Relaxed structures: BaPbN2C2S2Cl2

In BaPbN2C2S2Cl2, every Pb atom was replaced by Mg, Cd or Sn. Each began in the structure of BaPbN2C2S2Cl2, and the atoms and the lattice relaxed within its symmetry.

BaCdN2C2S2Cl2 (Pm), held on the lattice of BaPbN2C2S2Cl2, relaxed in PBEsol (VASP):
{"group": "Pm", "cell": {"a": 5.734, "b": 4.424, "c": 8.552, "beta": 99.99}, "sites": [["Ba", "1a", 0.2147, 0, 0.3002], ["C", "1a", 0.399, 0, 0.843], ["C", "1b", 0.6234, 0.5, 0.1473], ["Cd", "1b", 0.6937, 0.5, 0.6963], ["Cl", "1a", 0.7628, 0, 0.4909], ["Cl", "1b", 0.2638, 0.5, 0.5551], ["N", "1a", 0.5926, 0, 0.8065], ["N", "1b", 0.4435, 0.5, 0.1982], ["S", "1a", 0.1378, 0, 0.8862], ["S", "1b", 0.8687, 0.5, 0.0764]]}
